Orthorhombic CsRb5Au2Ge8 from first principles

This crystal was built from Rb3AuGe4 (Pmmn) by replacing 16.7% of the Rb by Cs in an ordered pattern.

PBEsol: plane-wave DFT (Quantum ESPRESSO), gave the structure
HSE06@PBE: hybrid DFT (GPAW), at the PBEsol geometry
MACE-MPA-0: machine-learned potential, relaxed for itself
r2SCAN: meta-GGA DFT (VASP), at the PBEsol geometry

Computing times, on virtual CPUs of a shared server
Method | k-points | One run
PBEsol (Quantum ESPRESSO) | 4×2×4 | 3.3 min on 8 CPUs
r2SCAN (VASP) | 4×2×4 | not given
HSE06@PBE (GPAW) | 2×1×2 | not given
MACE-MPA-0 | n/a | under 1 s on 1 CPU
One run is the wall time to compute the 16-atom cell from scratch, at fixed geometry with those k-points, plus any analysis of its bands, orbitals and charges, which differs between methods.

The HSE06@PBE k-mesh misses a band edge, which was reached by a step of 0.27 eV along the PBEsol bands.

Band gap (eV): PBEsol gives 0.85, HSE06@PBE gives 1.30, r2SCAN gives 1.03
Formation energy (eV/atom): PBEsol gives −0.263, MACE-MPA-0 gives −0.259
Volume per atom (Å³): PBEsol gives 32.61, MACE-MPA-0 gives 34.57
Bulk modulus (GPa): MACE-MPA-0 gives 18
Harmonic-mean electron mass (m_e): PBEsol gives 0.644

In PBEsol the gap is indirect.

At 0 K, MACE-MPA-0 finds a vibration that is very soft or unstable.

data_CsRb5Au2Ge8
_symmetry_space_group_name_H-M 'Pmm2'
_symmetry_Int_Tables_number 25
_cell_length_a 6.943
_cell_length_b 12.316
_cell_length_c 6.102
_cell_angle_alpha 90
_cell_angle_beta 90
_cell_angle_gamma 90
loop_
_atom_site_label
_atom_site_fract_x
_atom_site_fract_y
_atom_site_fract_z
Ge1 0.5 0.1116 0.3329
Ge2 0.3032 0 0.0609
Ge3 0.1968 0.5 0.9376
Ge4 0 0.3888 0.6655
Cs1 0.5 0.5 0.4328
Rb1 0 0 0.5751
Rb2 0 0.2344 0.16
Rb3 0.5 0.2651 0.8402
Au1 0.5 0 0.695
Au2 0 0.5 0.3027